Relaxed structures: WO3

In WO3, every O atom was replaced by S or Se. Each began in the structure of WO3, and the atoms and the lattice relaxed within its symmetry.

WS3 (Pm-3m), unstable to distortion according to a learned potential, relaxed in LDA (GPAW):
{"group": "Pm-3m", "cell": {"a": 4.605}, "sites": [["S", "3d", 0, 0, 0.5], ["W", "1a", 0, 0, 0]]}

WSe3 (Pm-3m), unstable to distortion according to a learned potential, relaxed in LDA (GPAW):
{"group": "Pm-3m", "cell": {"a": 4.852}, "sites": [["Se", "3d", 0, 0, 0.5], ["W", "1a", 0, 0, 0]]}
